Tetragonal Na3Ag3O2Cl2 from first principles

This crystal was derived from Na3Ag3O2I2 (C2; itself made from Ag3SI by substitution) by replacing I by Cl.

VASP relaxed the cell in PBEsol, with PBE PAW potentials (O, Na_pv, Cl, Ag), a 520 eV cutoff, Gaussian smearing of 0.02 eV. That geometry also served for the hybrid HSE06@PBE (GPAW). A copy was also relaxed with the machine-learned potential SevenNet-0.

Computing times, on virtual CPUs of a shared server
Method | k-points | One run
PBEsol (VASP) | 6×6×3 | not given
HSE06@PBE (GPAW) | 3×3×2 | 2.6 min on 4 CPUs
SevenNet-0 | n/a | under 1 s on 1 CPU
One run is the wall time to compute the 10-atom cell from scratch, at fixed geometry with those k-points, plus any analysis of its bands, orbitals and charges, which differs between methods.

A machine-learned potential finds that this structure, once disturbed, distorts and gains at least 6 meV per atom. The HSE06@PBE k-mesh misses a band edge, which was reached by a step of 0.34 eV along the PBEsol bands. In PBEsol, the valence edge lies off the points of symmetry and was only roughly located, which at times puts the hole mass 10% or more off.

Tetragonal, P-4m2 (No. 115), with a = 4.492 Å, c = 8.681 Å
O 2e (0, 0, 0.257)
Na 1a (0, 0, 0), 2g (1/2, 0, 0.264)
Ag 2g (0, 1/2, 0.285), 1d (0, 0, 1/2)
Cl 1b (1/2, 1/2, 0), 1c (1/2, 1/2, 1/2)

Na has 4 Cl at 3.04 to 3.21 and 2 O at 2.23 to 2.25 Å; Ag has 4 Cl at 2.92 to 3.34 and 2 O at 2.11 to 2.26 Å.

Property | Method and value
Band gap (eV) | PBEsol gives 0.69, HSE06@PBE gives 1.95
Formation energy (eV/atom) | PBEsol gives −0.875, SevenNet-0 gives −0.929
Volume per atom (Å³) | PBEsol gives 17.51, SevenNet-0 gives 18.49
Harmonic-mean electron mass (m_e) | PBEsol gives 0.351
Harmonic-mean hole mass (m_e) | PBEsol gives 1.80

In PBEsol the gap is indirect; the valence edge is mainly Ag d and O p; the conduction edge is mainly Ag s and Ag d.

At 0 K, SevenNet-0 finds it unstable, with imaginary vibration at the zone centre (down to 29i cm⁻¹).